Crystal record: Y3ScPt4Ag4 (Cm)

Y3ScPt4Ag4 was built from YPtAg (Cmcm) by replacing 25% of the Y by Sc in an ordered pattern.

r2SCAN: meta-GGA DFT (our DFT code), gave the structure
HSE06: hybrid DFT (our DFT code), relaxed for itself
PBEsol: plane-wave DFT (our DFT code), relaxed for itself
HSE12+SOC: hybrid DFT (our DFT code), at the r2SCAN geometry

Computing times, on virtual CPUs of a shared AMD EPYC server
Method | k-points | One run
r2SCAN (our DFT code) | 6×5×5 | 2.9 min on 1 CPU
r2SCAN (VASP) | 6×5×5 | not given
PBEsol (our DFT code) | 6×5×5 | 2.2 min on 1 CPU
HSE12+SOC (our DFT code) | 6×5×5 | 10 min on 16 CPUs
HSE06 (our DFT code) | 6×5×5 | 1.7 min on 8 CPUs
One run is the wall time to compute the 12-atom cell from scratch, at fixed geometry with those k-points, plus any analysis of its bands, orbitals and charges, which differs between methods.

HSE06 tends to make a metal's bands too wide and its moments too large, so a GGA is often nearer to measurement. HSE12+SOC tends to make a metal's bands too wide and its moments too large, so a GGA is often nearer to measurement. HSE12 is a refit of the screened hybrid HSE06, with more exact exchange. The density of states is a broadened average over interpolated bands, and can be 20% or more from the value at the Fermi level itself.

The crystal is monoclinic (Cm). Its primitive cell in extended XYZ format, in Å:
12
Lattice="2.2645 -4.731 0 4.5232 -0.0028 5.558 -4.5232 0.0028 5.558" pbc="T T T"
Sc -2.233 -1.903 6.948
Y 2.241 -1.823 6.948
Y 4.522 -2.877 4.167
Y -0.002 -2.874 4.17
Ag 4.506 -0.01 5.565
Ag 0.014 -0.004 5.57
Ag -0.017 -0.008 2.772
Ag 0.014 -0.004 8.325
Pt -0.027 -3.671 6.948
Pt 4.564 -3.56 6.948
Pt 2.261 -1.098 4.07
Pt -2.262 -1.095 4.267

At 0 K, the machine-learned potential PET-MAD-S 1.6 finds no imaginary vibration in a supercell of 24 atoms. Its r2SCAN energy of mixing from YPtAg and ScPtAg in the Cmcm structure is +10 meV/atom.

Method | Formation energy (eV/atom) | Volume per atom (Å³) | Density of states within 0.4 eV of E_F (states/eV per atom)
r2SCAN | −0.867 | 19.82 | 0.46
HSE06 | −0.890 | 19.94 | 0.40
PBEsol | −0.788 | 19.24 | 0.49
HSE12+SOC | n/a | n/a | 0.37

It has no band gap in r2SCAN. It has none in HSE12+SOC or HSE06 either.